KAgHfS3 (Cmcm)

This crystal was modelled from KCuHfS3 (Cmcm) by replacing Cu by Ag.

How was it computed?
VASP relaxed the cell in HSE06, with PBE PAW potentials (S, K_sv, Ag, Hf_pv), a 500 eV cutoff, Gaussian smearing of 0.02 eV, 25% exact exchange screened at 0.2 1/Å, and energies, forces and stresses corrected to twice the k-points along each axis by r2SCAN's change. A copy was also relaxed with r2SCAN (VASP) and the machine-learned potential PET-OMat-S.

Computing times, on virtual CPUs of a shared Intel Xeon server
Method | k-points | One run
HSE06 (VASP) | 4×4×2 | 25 min on 16 CPUs
r2SCAN (VASP) | 7×7×3 | 1.9 min on 16 CPUs
PET-OMat-S | n/a | under 1 s on 1 CPU
One run is the wall time to compute the 12-atom cell from scratch, at fixed geometry with those k-points, plus any analysis of its bands, orbitals and charges, which differs between methods. Semilocal runs correct the energies, forces and stresses of HSE06 (VASP) for a coarse k-mesh, and a single run's time leaves them out.

A machine-learned potential finds that this structure, once disturbed, distorts and gains at least 18 meV per atom. The formation energy's elemental references include the S8 molecule. The HSE06 k-mesh is coarse, which can put its gap about 0.05 eV off.

What does the calculation predict?
Property | Method and value
Band gap (eV) | HSE06 gives 1.90, r2SCAN gives 1.33
Formation energy (eV/atom) | HSE06 gives −1.255, r2SCAN gives −1.337, PET-OMat-S gives −1.147
Volume per atom (Å³) | HSE06 gives 23.06, r2SCAN gives 22.79, PET-OMat-S gives 23.32
Bulk modulus (GPa) | PET-OMat-S gives 32

In HSE06 the gap is direct; the valence edge is mainly S p and Ag d; the conduction edge is mainly Hf d.

What is known of its stability?
At 0 K, PET-OMat-S finds it unstable, with imaginary vibration at the zone centre (down to 53i cm⁻¹).

Where are the atoms?
data_KAgHfS3
_symmetry_space_group_name_H-M 'Cmcm'
_symmetry_Int_Tables_number 63
_cell_length_a 3.796
_cell_length_b 14.474
_cell_length_c 10.074
_cell_angle_alpha 90
_cell_angle_beta 90
_cell_angle_gamma 90
loop_
_atom_site_label
_atom_site_fract_x
_atom_site_fract_y
_atom_site_fract_z
S1 0 0.0571 0.25
S2 0 0.3801 0.026
K1 0 0.7351 0.25
Ag1 0 0.4415 0.25
Hf1 0 0 0